Orthorhombic SrCa2MgPb2 from first principles

The starting structure is that of SrCaPb (Pnma), with half of the Sr replaced by Mg in one ordered arrangement.

How was it computed?
PBE: plane-wave DFT (GPAW), gave the structure

Computing times, on virtual CPUs of a shared server
Method | k-points | One run
PBE (GPAW) | 5×3×3 | 9.9 min on 4 CPUs
HSE06 (VASP) | 3×2×2 | not given
One run is the wall time to compute the 12-atom cell from scratch, at fixed geometry with those k-points, plus any analysis of its bands, orbitals and charges, which differs between methods.

What does the calculation predict?
Property | PBE
Formation energy (eV/atom) | −0.429
Volume per atom (Å³) | 34.56

It has no band gap in PBE. The machine-learned potential MACE-MPA-0+D3(BJ) has no result, as it relaxes the parent to another structure.

Where are the atoms?
data_SrCa2MgPb2
_symmetry_space_group_name_H-M 'Pmn21'
_symmetry_Int_Tables_number 31
_cell_length_a 5.091
_cell_length_b 8.177
_cell_length_c 9.963
_cell_angle_alpha 90
_cell_angle_beta 90
_cell_angle_gamma 90
loop_
_atom_site_label
_atom_site_fract_x
_atom_site_fract_y
_atom_site_fract_z
Mg1 0 0.1927 0.6148
Ca1 0 0.8501 0.4106
Ca2 0 0.4641 0.1106
Sr1 0 0.7813 0.8184
Pb1 0 0.0248 0.1117
Pb2 0 0.4708 0.4339